Relaxed structures: CrSBr

In a sheet of CrSBr, every Cr atom was replaced by Ni, Ga or Bi. Each began in the structure of CrSBr, and the atoms and the in-plane lattice relaxed within its symmetry.

A sheet of CrSBr, spin-polarized, relaxed in PBEsol (Quantum ESPRESSO):
6
Lattice="3.4879 0 0 0 4.6656 0 0 0 18.601" pbc="T T F"
Br 0 0 6.507
Cr 1.744 0 8.281
S 1.744 2.333 8.735
S 0 0 9.866
Cr 0 2.333 10.32
Br 1.744 2.333 12.094

A sheet of CrSBr, spin-polarized, relaxed in PW91 (GPAW):
6
Lattice="3.5455 0 0 0 4.7395 0 0 0 18.601" pbc="T T F"
Br 0 0 6.473
Cr 1.773 0 8.27
S 1.773 2.37 8.733
S 0 0 9.868
Cr 0 2.37 10.331
Br 1.773 2.37 12.128

A sheet of CrSBr, spin-polarized, relaxed in PBE (SIESTA):
6
Lattice="3.5376 0 0 0 4.7358 0 0 0 18.601" pbc="T T F"
Br 0 0 6.471
Cr 1.769 0 8.272
S 1.769 2.368 8.726
S 0 0 9.875
Cr 0 2.368 10.329
Br 1.769 2.368 12.13

A sheet of NiSBr, relaxed in PBEsol (Quantum ESPRESSO) (doubtful):
6
Lattice="3.338 0 0 0 4.583 0 0 0 18.5638" pbc="T T F"
Br 0 0 6.624
Ni 1.669 0 8.326
S 1.669 2.292 8.777
S 0 0 9.787
Ni 0 2.292 10.238
Br 1.669 2.292 11.94

A sheet of NiSBr, relaxed in PW91 (GPAW):
6
Lattice="3.389 0 0 0 4.7013 0 0 0 18.5638" pbc="T T F"
Br 0 0 6.594
Ni 1.695 0 8.326
S 1.695 2.351 8.759
S 0 0 9.804
Ni 0 2.351 10.237
Br 1.695 2.351 11.97

A sheet of NiSBr, relaxed in PBE (SIESTA):
6
Lattice="3.3961 0 0 0 4.6728 0 0 0 18.5638" pbc="T T F"
Br 0 0 6.569
Ni 1.698 0 8.313
S 1.698 2.336 8.756
S 0 0 9.807
Ni 0 2.336 10.251
Br 1.698 2.336 11.995

A sheet of GaSBr, unstable to distortion according to a learned potential, relaxed in PBEsol (Quantum ESPRESSO):
6
Lattice="3.5171 0 0 0 4.9997 0 0 0 18.7683" pbc="T T F"
Br 0 0 6.607
Ga 1.759 0 8.441
S 1.759 2.5 8.703
S 0 0 10.065
Ga 0 2.5 10.327
Br 1.759 2.5 12.162

A sheet of GaSBr, unstable to distortion according to a learned potential, relaxed in PW91 (GPAW):
6
Lattice="3.5775 0 0 0 5.0792 0 0 0 18.7683" pbc="T T F"
Br 0 0 6.563
Ga 1.789 0 8.423
S 1.789 2.54 8.708
S 0 0 10.061
Ga 0 2.54 10.345
Br 1.789 2.54 12.206

A sheet of GaSBr, unstable to distortion according to a learned potential, relaxed in PBE (SIESTA):
6
Lattice="3.5882 0 0 0 5.1224 0 0 0 18.7683" pbc="T T F"
Br 0 0 6.558
Ga 1.794 0 8.433
S 1.794 2.561 8.696
S 0 0 10.072
Ga 0 2.561 10.336
Br 1.794 2.561 12.21

A sheet of BiSBr, relaxed in PBEsol (Quantum ESPRESSO):
6
Lattice="4.0803 0 0 0 5.5218 0 0 0 18.8369" pbc="T T F"
Br 0 0 6.183
Bi 2.04 0 8.234
S 2.04 2.761 8.703
S 0 0 10.134
Bi 0 2.761 10.603
Br 2.04 2.761 12.654

A sheet of BiSBr, relaxed in PW91 (GPAW):
6
Lattice="4.1529 0 0 0 5.5633 0 0 0 18.8369" pbc="T T F"
Br 0 0 6.122
Bi 2.076 0 8.193
S 2.076 2.782 8.744
S 0 0 10.093
Bi 0 2.782 10.644
Br 2.076 2.782 12.715

A sheet of BiSBr, relaxed in r2SCAN (GPAW):
6
Lattice="4.123 0 0 0 5.5494 0 0 0 18.8369" pbc="T T F"
Br 0 0 6.164
Bi 2.061 0 8.221
S 2.061 2.775 8.715
S 0 0 10.122
Bi 0 2.775 10.615
Br 2.061 2.775 12.673

A sheet of BiSBr, relaxed in PBE (SIESTA):
6
Lattice="4.1732 0 0 0 5.5948 0 0 0 18.8369" pbc="T T F"
Br 0 0 6.085
Bi 2.087 0 8.166
S 2.087 2.797 8.752
S 0 0 10.085
Bi 0 2.797 10.671
Br 2.087 2.797 12.752

A sheet of GaSBr, held on the lattice of CrSBr, relaxed in PBEsol (Quantum ESPRESSO):
6
Lattice="3.4888 0 0 0 4.6651 0 0 0 18.601" pbc="T T F"
Br 0 0 6.397
Ga 1.744 0 8.22
S 1.744 2.333 8.66
S 0 0 9.94
Ga 0 2.333 10.381
Br 1.744 2.333 12.204

A sheet of GaSBr, held on the lattice of CrSBr, relaxed in PW91 (GPAW):
6
Lattice="3.5468 0 0 0 4.7398 0 0 0 18.601" pbc="T T F"
Br 0 0 6.357
Ga 1.773 0 8.206
S 1.773 2.37 8.662
S 0 0 9.939
Ga 0 2.37 10.395
Br 1.773 2.37 12.244

A sheet of GaSBr, held on the lattice of CrSBr, relaxed in PBE (SIESTA):
6
Lattice="3.5383 0 0 0 4.7349 0 0 0 18.601" pbc="T T F"
Br 0 0 6.333
Ga 1.769 0 8.197
S 1.769 2.367 8.655
S 0 0 9.946
Ga 0 2.367 10.404
Br 1.769 2.367 12.268
